Relaxed structures: Ti3Co4Al

In Ti3Co4Al, every Ti atom was replaced by Ni, Nb or Ta. Each began in the structure of Ti3Co4Al, and the atoms and the lattice relaxed within its symmetry.

Ti3Co4Al (P4/mmm), spin-polarized, relaxed in PBEsol (VASP):
{"group": "P4/mmm", "cell": {"a": 4.118, "c": 5.822}, "sites": [["Al", "1d", 0.5, 0.5, 0.5], ["Co", "4i", 0, 0.5, 0.2473], ["Ti", "1a", 0, 0, 0], ["Ti", "1b", 0, 0, 0.5], ["Ti", "1c", 0.5, 0.5, 0]]}

Ti3Co4Al (P4/mmm), spin-polarized, relaxed in MS0 (VASP):
{"group": "P4/mmm", "cell": {"a": 4.183, "c": 5.917}, "sites": [["Al", "1d", 0.5, 0.5, 0.5], ["Co", "4i", 0, 0.5, 0.2479], ["Ti", "1a", 0, 0, 0], ["Ti", "1b", 0, 0, 0.5], ["Ti", "1c", 0.5, 0.5, 0]]}

Ni3Co4Al (P4/mmm), spin-polarized, relaxed in MS0 (VASP):
{"group": "P4/mmm", "cell": {"a": 3.438, "c": 7.459}, "sites": [["Al", "1d", 0.5, 0.5, 0.5], ["Co", "4i", 0, 0.5, 0.2406], ["Ni", "1a", 0, 0, 0], ["Ni", "1b", 0, 0, 0.5], ["Ni", "1c", 0.5, 0.5, 0]]}

Nb3Co4Al (P4/mmm), relaxed in PBEsol (VASP):
{"group": "P4/mmm", "cell": {"a": 3.932, "c": 6.75}, "sites": [["Al", "1d", 0.5, 0.5, 0.5], ["Co", "4i", 0, 0.5, 0.2733], ["Nb", "1a", 0, 0, 0], ["Nb", "1b", 0, 0, 0.5], ["Nb", "1c", 0.5, 0.5, 0]]}

Nb3Co4Al (P4/mmm), relaxed in MS0 (VASP):
{"group": "P4/mmm", "cell": {"a": 3.934, "c": 6.809}, "sites": [["Al", "1d", 0.5, 0.5, 0.5], ["Co", "4i", 0, 0.5, 0.276], ["Nb", "1a", 0, 0, 0], ["Nb", "1b", 0, 0, 0.5], ["Nb", "1c", 0.5, 0.5, 0]]}

Ta3Co4Al (P4/mmm), relaxed in PBEsol (VASP):
{"group": "P4/mmm", "cell": {"a": 3.945, "c": 6.725}, "sites": [["Al", "1d", 0.5, 0.5, 0.5], ["Co", "4i", 0, 0.5, 0.2731], ["Ta", "1a", 0, 0, 0], ["Ta", "1b", 0, 0, 0.5], ["Ta", "1c", 0.5, 0.5, 0]]}

Ta3Co4Al (P4/mmm), relaxed in MS0 (VASP):
{"group": "P4/mmm", "cell": {"a": 3.93, "c": 6.762}, "sites": [["Al", "1d", 0.5, 0.5, 0.5], ["Co", "4i", 0, 0.5, 0.2752], ["Ta", "1a", 0, 0, 0], ["Ta", "1b", 0, 0, 0.5], ["Ta", "1c", 0.5, 0.5, 0]]}

Ni3Co4Al (P4/mmm), held on the lattice of Ti3Co4Al, spin-polarized, relaxed in r2SCAN (VASP):
{"group": "P4/mmm", "cell": {"a": 4.176, "c": 5.896}, "sites": [["Al", "1d", 0.5, 0.5, 0.5], ["Co", "4i", 0, 0.5, 0.2412], ["Ni", "1a", 0, 0, 0], ["Ni", "1b", 0, 0, 0.5], ["Ni", "1c", 0.5, 0.5, 0]]}

Ni3Co4Al (P4/mmm), held on the lattice of Ti3Co4Al, spin-polarized, relaxed in PBEsol (VASP):
{"group": "P4/mmm", "cell": {"a": 4.119, "c": 5.822}, "sites": [["Al", "1d", 0.5, 0.5, 0.5], ["Co", "4i", 0, 0.5, 0.2377], ["Ni", "1a", 0, 0, 0], ["Ni", "1b", 0, 0, 0.5], ["Ni", "1c", 0.5, 0.5, 0]]}

Ni3Co4Al (P4/mmm), held on the lattice of Ti3Co4Al, spin-polarized, relaxed in MS0 (VASP):
{"group": "P4/mmm", "cell": {"a": 4.183, "c": 5.917}, "sites": [["Al", "1d", 0.5, 0.5, 0.5], ["Co", "4i", 0, 0.5, 0.241], ["Ni", "1a", 0, 0, 0], ["Ni", "1b", 0, 0, 0.5], ["Ni", "1c", 0.5, 0.5, 0]]}
